Relaxed structures: NiCu2Al2

In NiCu2Al2, one Ni atom in 7 was replaced by Li or Co. All runs used one cell of 35 atoms, in which the atoms and the lattice relaxed.

NiCu2Al2 (R-3m), relaxed in r2SCAN:
{"group": "R-3m", "cell": {"a": 2.68, "c": 30.845}, "sites": [["Al", "6c", 0, 0, 0.2049], ["Cu", "6c", 0, 0, 0.3963], ["Ni", "3a", 0, 0, 0]]}

Li substituting for Ni in NiCu2Al2 (R-3m), 1 in 7, relaxed in r2SCAN:
{"group": "R-3", "cell": {"a": 7.118, "c": 30.881}, "sites": [["Al", "6c", 0, 0, 0.2049], ["Al", "18f", 0.0474, 0.2367, 0.8721], ["Al", "18f", 0.0495, 0.239, 0.4623], ["Cu", "6c", 0, 0, 0.3974], ["Cu", "18f", 0.0421, 0.2376, 0.2703], ["Cu", "18f", 0.0491, 0.2479, 0.0629], ["Li", "3a", 0, 0, 0], ["Ni", "18f", 0.0383, 0.2273, 0.6665]]}

Co substituting for Ni in NiCu2Al2 (R-3m), 1 in 7, spin-polarized, relaxed in r2SCAN:
{"group": "R-3", "cell": {"a": 7.095, "c": 30.97}, "sites": [["Al", "6c", 0, 0, 0.2049], ["Al", "18f", 0.0477, 0.238, 0.8715], ["Al", "18f", 0.0483, 0.2382, 0.462], ["Co", "3a", 0, 0, 0], ["Cu", "6c", 0, 0, 0.3965], ["Cu", "18f", 0.0464, 0.2375, 0.2702], ["Cu", "18f", 0.0485, 0.2411, 0.0635], ["Ni", "18f", 0.0462, 0.238, 0.6667]]}
